Relaxed structures: TiRuNi2Si8

In TiRuNi2Si8 at 12 GPa, every Ni atom was replaced by Pd, Ir or Pt. Each began in the structure of TiRuNi2Si8, and the atoms and the lattice relaxed at 12 GPa within its symmetry.

TiRuPd2Si8 (Cmmm), at 12 GPa, relaxed in PBEsol (GPAW):
{"group": "Cmmm", "cell": {"a": 6.755, "b": 13.847, "c": 3.652}, "sites": [["Pd", "4f", 0.25, 0.25, 0.5], ["Ru", "2a", 0, 0, 0], ["Si", "4j", 0, 0.1152, 0.5], ["Si", "4j", 0, 0.3773, 0.5], ["Si", "8p", 0.2477, 0.1319, 0], ["Ti", "2b", 0, 0.5, 0]]}

TiRuIr2Si8 (Cmmm), at 12 GPa, relaxed in PBEsol (GPAW):
{"group": "Cmmm", "cell": {"a": 6.716, "b": 13.664, "c": 3.699}, "sites": [["Ir", "4f", 0.25, 0.25, 0.5], ["Ru", "2a", 0, 0, 0], ["Si", "4j", 0, 0.117, 0.5], ["Si", "4j", 0, 0.3766, 0.5], ["Si", "8p", 0.248, 0.135, 0], ["Ti", "2b", 0, 0.5, 0]]}

TiRuPt2Si8 (Cmmm), at 12 GPa, relaxed in PBEsol (GPAW):
{"group": "Cmmm", "cell": {"a": 6.816, "b": 13.697, "c": 3.702}, "sites": [["Pt", "4f", 0.25, 0.25, 0.5], ["Ru", "2a", 0, 0, 0], ["Si", "4j", 0, 0.1146, 0.5], ["Si", "4j", 0, 0.3774, 0.5], ["Si", "8p", 0.2477, 0.1322, 0], ["Ti", "2b", 0, 0.5, 0]]}
